Relaxed structures: YCo2

In YCo2, one Y atom in 8 was replaced by Ca or Ta. All runs used one cell of 24 atoms, in which the atoms and the lattice relaxed.

YCo2 (Fd-3m), spin-polarized, relaxed in r2SCAN (VASP):
{"group": "Fd-3m", "origin": 2, "cell": {"a": 7.177}, "sites": [["Co", "16c", 0, 0, 0], ["Y", "8b", 0.125, 0.125, 0.625]]}

Ca substituting for Y in YCo2 (Fd-3m), 1 in 8, spin-polarized, relaxed in r2SCAN (VASP):
{"group": "P-43m", "cell": {"a": 7.182}, "sites": [["Ca", "1b", 0.5, 0.5, 0.5], ["Co", "4e", 0.1266, 0.1266, 0.8734], ["Co", "12i", 0.1196, 0.3732, 0.6268], ["Y", "3d", 0, 0, 0.5], ["Y", "4e", 0.2557, 0.2557, 0.2557]]}

Ca substituting for Y in YCo2 (Fd-3m), 1 in 8, spin-polarized, relaxed in PBEsol (GPAW):
{"group": "P-43m", "cell": {"a": 7.064}, "sites": [["Ca", "1b", 0.5, 0.5, 0.5], ["Co", "4e", 0.1244, 0.1244, 0.8756], ["Co", "12i", 0.1224, 0.3735, 0.6265], ["Y", "3d", 0, 0, 0.5], ["Y", "4e", 0.2535, 0.2535, 0.2535]]}

Ta substituting for Y in YCo2 (Fd-3m), 1 in 8, spin-polarized, relaxed in r2SCAN (VASP):
{"group": "P-43m", "cell": {"a": 7.11}, "sites": [["Co", "4e", 0.1262, 0.1262, 0.8738], ["Co", "12i", 0.1342, 0.3796, 0.6204], ["Ta", "1b", 0.5, 0.5, 0.5], ["Y", "3d", 0, 0, 0.5], ["Y", "4e", 0.2506, 0.2506, 0.2506]]}

Ta substituting for Y in YCo2 (Fd-3m), 1 in 8, spin-polarized, relaxed in PBEsol (GPAW):
{"group": "P-43m", "cell": {"a": 6.976}, "sites": [["Co", "4e", 0.1255, 0.1255, 0.8745], ["Co", "12i", 0.1372, 0.3808, 0.6192], ["Ta", "1b", 0.5, 0.5, 0.5], ["Y", "3d", 0, 0, 0.5], ["Y", "4e", 0.2491, 0.2491, 0.2491]]}
